Relaxed structures: RhPtNiAl3

Films of RhPtNiAl3 with (110) faces were cut to different thicknesses. Each has the bulk's composition, and bare surfaces. The in-plane lattice was held at the bulk's, and all atoms relaxed.

The (110) surface of RhPtNiAl3 (P4mm), 4.1 Å film, relaxed in r2SCAN (VASP):
12
Lattice="9.1126 0 0 0 4.1573 0 0 0 15.0736" pbc="T T F"
Al 1.56 0 6.536
Al 4.495 0 6.465
Al 7.614 0 6.506
Rh 0.027 2.079 6.503
Pt 6.013 2.079 6.465
Ni 3.071 2.079 6.607
Ni 3.071 0 8.467
Al 1.56 2.079 8.537
Rh 0.027 0 8.571
Pt 6.013 0 8.609
Al 4.495 2.079 8.609
Al 7.614 2.079 8.568

The (110) surface of RhPtNiAl3 (P4mm), 4.1 Å film, relaxed in PBEsol (VASP):
12
Lattice="9.1236 0 0 0 4.1469 0 0 0 15.0736" pbc="T T F"
Al 4.503 0 6.449
Al 1.556 0 6.523
Al 7.626 0 6.482
Rh 0.021 2.073 6.516
Pt 6.029 2.073 6.482
Ni 3.074 2.073 6.624
Ni 3.074 0 8.45
Rh 0.021 0 8.558
Pt 6.029 0 8.591
Al 1.556 2.073 8.55
Al 4.503 2.073 8.625
Al 7.626 2.073 8.591

The (110) surface of RhPtNiAl3 (P4mm), 6.2 Å film, relaxed in r2SCAN (VASP):
18
Lattice="9.1126 0 0 0 4.1573 0 0 0 17.1472" pbc="T T F"
Al 4.464 0 6.401
Al 7.611 0 6.393
Al 1.594 0 6.511
Pt 6.007 2.079 6.548
Rh 0.038 2.079 6.553
Ni 3.051 2.079 6.678
Rh 0.018 0 8.574
Ni 3.058 0 8.574
Pt 6.061 0 8.574
Al 1.546 2.079 8.574
Al 4.472 2.079 8.574
Al 7.659 2.079 8.574
Ni 3.051 2.079 10.469
Al 1.594 0 10.637
Rh 0.038 2.079 10.594
Pt 6.007 2.079 10.599
Al 4.464 0 10.746
Al 7.611 0 10.754

The (110) surface of RhPtNiAl3 (P4mm), 6.2 Å film, relaxed in PBEsol (VASP):
18
Lattice="9.1236 0 0 0 4.1469 0 0 0 17.1472" pbc="T T F"
Al 4.471 0 6.401
Al 7.63 0 6.383
Al 1.586 0 6.499
Rh 0.039 2.073 6.562
Pt 6.022 2.073 6.561
Ni 3.05 2.073 6.678
Rh 0.018 0 8.574
Ni 3.055 0 8.574
Pt 6.07 0 8.574
Al 1.546 2.073 8.574
Al 4.473 2.073 8.574
Al 7.67 2.073 8.574
Ni 3.05 2.073 10.47
Al 1.586 0 10.649
Rh 0.039 2.073 10.585
Pt 6.022 2.073 10.586
Al 4.471 0 10.746
Al 7.63 0 10.764

The (110) surface of RhPtNiAl3 (P4mm), 8.3 Å film, relaxed in r2SCAN (VASP):
24
Lattice="9.1126 0 0 0 4.1573 0 0 0 19.2208" pbc="T T F"
Al 7.607 0 6.364
Al 1.59 0 6.494
Al 4.476 0 6.469
Rh 0.057 2.079 6.522
Pt 6.03 2.079 6.571
Ni 3.021 2.079 6.669
Al 7.683 2.079 8.502
Rh 0.029 0 8.594
Ni 3.006 0 8.634
Pt 6.078 0 8.633
Al 1.545 2.079 8.558
Al 4.44 2.079 8.564
Rh 0.029 2.079 10.627
Ni 3.006 2.079 10.587
Pt 6.078 2.079 10.587
Al 1.545 0 10.662
Al 4.44 0 10.657
Al 7.683 0 10.719
Ni 3.021 0 12.552
Pt 6.03 0 12.649
Rh 0.057 0 12.699
Al 1.59 2.079 12.726
Al 4.476 2.079 12.751
Al 7.607 2.079 12.857

The (110) surface of RhPtNiAl3 (P4mm), 8.3 Å film, relaxed in PBEsol (VASP):
24
Lattice="9.1236 0 0 0 4.1469 0 0 0 19.2208" pbc="T T F"
Al 7.624 0 6.356
Al 1.584 0 6.485
Al 4.483 0 6.468
Rh 0.055 2.073 6.539
Pt 6.043 2.073 6.592
Ni 3.021 2.073 6.673
Al 7.696 2.073 8.514
Rh 0.032 0 8.597
Ni 3.005 0 8.629
Pt 6.088 0 8.635
Al 1.547 2.073 8.563
Al 4.441 2.073 8.57
Rh 0.032 2.073 10.624
Ni 3.005 2.073 10.592
Pt 6.088 2.073 10.586
Al 1.547 0 10.657
Al 4.441 0 10.651
Al 7.696 0 10.707
Ni 3.021 0 12.548
Pt 6.043 0 12.628
Rh 0.055 0 12.682
Al 1.584 2.073 12.736
Al 4.483 2.073 12.753
Al 7.624 2.073 12.864
